CsNaMgO2 (C2/c)

The starting structure is a calculated one, made by putting other elements into a structure from the Materials Project or the Crystallography Open Database and relaxing it with the learned potential PET-OMat.

VASP relaxed the cell in HSE06, with PBE PAW potentials (O, Na_pv, Mg, Cs_sv), a 520 eV cutoff, Gaussian smearing of 0.02 eV, 25% exact exchange screened at 0.2 1/Å, Pulay mixing, and energies, forces and stresses corrected to twice the k-points along each axis by r2SCAN's change. A copy was also relaxed with r2SCAN (VASP) and the machine-learned potential MACE-MPA-0.

Computing times, on virtual CPUs of a shared Intel Xeon server
Method | k-points | One run
HSE06 (VASP) | 3×3×3 | 4.5 min on 8 CPUs
r2SCAN (VASP) | 5×5×5 | 5.3 min on 1 CPU
r2SCAN+rVV10 (VASP) | 5×5×5 | 9.4 min on 1 CPU
SCAN+rVV10 (VASP) | 5×5×5 | 6.3 min on 1 CPU
MACE-MPA-0 | n/a | under 1 s on 1 CPU
One run is the wall time to compute the 10-atom cell from scratch, at fixed geometry with those k-points, plus any analysis of its bands, orbitals and charges, which differs between methods. Semilocal runs correct the energies, forces and stresses of HSE06 (VASP) for a coarse k-mesh, and a single run's time leaves them out.

The HSE06 k-mesh is coarse, which can put its gap about 0.05 eV off.

The crystal is monoclinic (C2/c). Its primitive cell in JSON:
{"lattice_angstrom": [[3.3071, -5.2292, 0.0031], [3.3071, 5.2292, 0.0031], [-2.7335, 0.0, 4.8729]], "species": ["O", "O", "O", "O", "Na", "Na", "Mg", "Mg", "Cs", "Cs"], "fractional": [[0.7686, 0.5619, 0.0877], [0.2314, 0.4381, 0.9123], [0.4381, 0.2314, 0.4123], [0.5619, 0.7686, 0.5877], [0.235, 0.765, 0.25], [0.765, 0.235, 0.75], [0.5073, 0.4927, 0.25], [0.4927, 0.5073, 0.75], [0.8751, 0.1249, 0.25], [0.1249, 0.8751, 0.75]]}

Property | HSE06 | r2SCAN | MACE-MPA-0
Band gap (eV) | 4.63 | 3.91 | n/a
Formation energy (eV/atom) | −1.768 | −1.960 | −1.829
Volume per atom (Å³) | 16.86 | 16.71 | 17.48
Bulk modulus (GPa) | n/a | n/a | 44

In HSE06 the conduction edge is mainly O s, Cs s and Na s.

At 0 K, local-orbital LDA in the program SIESTA finds no imaginary vibration at the zone centre.